Relaxed structures: MgCdZn2O4

One point defect at a time was put into MgCdZn2O4: Cd vacancy; Mg-on-Cd antisite. The perfect cell has 32 atoms. Its lattice was held, and the atoms relaxed.

A neutral Cd vacancy in MgCdZn2O4 (Cmmm), 32-atom cell, spin-polarized, relaxed in r2SCAN:
{"group": "Immm", "cell": {"a": 6.215, "b": 8.736, "c": 12.322}, "sites": [["Cd", "2d", 0, 0.5, 0], ["Cd", "4j", 0, 0.5, 0.254], ["Mg", "2a", 0, 0, 0], ["Mg", "2c", 0, 0, 0.5], ["Mg", "4i", 0, 0, 0.2537], ["O", "4g", 0, 0.237, 0], ["O", "4h", 0, 0.2361, 0.5], ["O", "8l", 0, 0.2405, 0.2537], ["O", "8m", 0.2208, 0, 0.1294], ["O", "8m", 0.2315, 0, 0.3753], ["Zn", "16o", 0.2401, 0.262, 0.3795]]}

A neutral Cd vacancy in MgCdZn2O4 (Cmmm), 32-atom cell, spin-polarized, relaxed in PBEsol:
{"group": "Immm", "cell": {"a": 6.208, "b": 8.728, "c": 12.318}, "sites": [["Cd", "2b", 0, 0.5, 0.5], ["Cd", "4j", 0, 0.5, 0.246], ["Mg", "2a", 0, 0, 0], ["Mg", "2c", 0, 0, 0.5], ["Mg", "4i", 0, 0, 0.2465], ["O", "4g", 0, 0.2361, 0], ["O", "4h", 0, 0.2375, 0.5], ["O", "8l", 0, 0.2409, 0.2465], ["O", "8m", 0.2214, 0, 0.3706], ["O", "8m", 0.2322, 0, 0.1247], ["Zn", "16o", 0.24, 0.262, 0.1205]]}

A neutral Cd vacancy in MgCdZn2O4 (Cmmm), 32-atom cell, spin-polarized, relaxed in r2SCAN+D4:
{"group": "Immm", "cell": {"a": 6.199, "b": 8.711, "c": 12.285}, "sites": [["Cd", "2b", 0, 0.5, 0.5], ["Cd", "4j", 0, 0.5, 0.2458], ["Mg", "2a", 0, 0, 0], ["Mg", "2c", 0, 0, 0.5], ["Mg", "4i", 0, 0, 0.2465], ["O", "4g", 0, 0.2363, 0], ["O", "4h", 0, 0.2371, 0.5], ["O", "8l", 0, 0.2403, 0.2469], ["O", "8m", 0.2211, 0, 0.3709], ["O", "8m", 0.2312, 0, 0.1248], ["Zn", "16o", 0.2403, 0.2619, 0.1205]]}

A neutral Mg-on-Cd antisite in MgCdZn2O4 (Cmmm), 32-atom cell, relaxed in r2SCAN:
{"group": "Immm", "cell": {"a": 6.215, "b": 8.736, "c": 12.322}, "sites": [["Cd", "2d", 0, 0.5, 0], ["Cd", "4j", 0, 0.5, 0.2492], ["Mg", "2a", 0, 0, 0], ["Mg", "2b", 0, 0.5, 0.5], ["Mg", "2c", 0, 0, 0.5], ["Mg", "4i", 0, 0, 0.2477], ["O", "4g", 0, 0.2398, 0], ["O", "4h", 0, 0.2543, 0.5], ["O", "8l", 0, 0.2376, 0.2469], ["O", "8m", 0.2258, 0, 0.3752], ["O", "8m", 0.2425, 0, 0.1186], ["Zn", "16o", 0.248, 0.2525, 0.3761]]}

A neutral Mg-on-Cd antisite in MgCdZn2O4 (Cmmm), 32-atom cell, relaxed in PBEsol:
{"group": "Immm", "cell": {"a": 6.208, "b": 8.728, "c": 12.318}, "sites": [["Cd", "2b", 0, 0.5, 0.5], ["Cd", "4j", 0, 0.5, 0.2507], ["Mg", "2a", 0, 0, 0], ["Mg", "2c", 0, 0, 0.5], ["Mg", "2d", 0, 0.5, 0], ["Mg", "4i", 0, 0, 0.2529], ["O", "4g", 0, 0.2538, 0], ["O", "4h", 0, 0.2401, 0.5], ["O", "8l", 0, 0.238, 0.2532], ["O", "8m", 0.226, 0, 0.125], ["O", "8m", 0.2424, 0, 0.3814], ["Zn", "16o", 0.2479, 0.252, 0.124]]}

A neutral Mg-on-Cd antisite in MgCdZn2O4 (Cmmm), 32-atom cell, relaxed in r2SCAN+D4:
{"group": "Immm", "cell": {"a": 6.199, "b": 8.711, "c": 12.285}, "sites": [["Cd", "2b", 0, 0.5, 0.5], ["Cd", "4j", 0, 0.5, 0.2508], ["Mg", "2a", 0, 0, 0], ["Mg", "2c", 0, 0, 0.5], ["Mg", "2d", 0, 0.5, 0], ["Mg", "4i", 0, 0, 0.2525], ["O", "4g", 0, 0.2543, 0], ["O", "4h", 0, 0.2397, 0.5], ["O", "8l", 0, 0.2375, 0.2531], ["O", "8m", 0.2255, 0, 0.1248], ["O", "8m", 0.2424, 0, 0.3814], ["Zn", "16o", 0.2479, 0.2524, 0.1239]]}
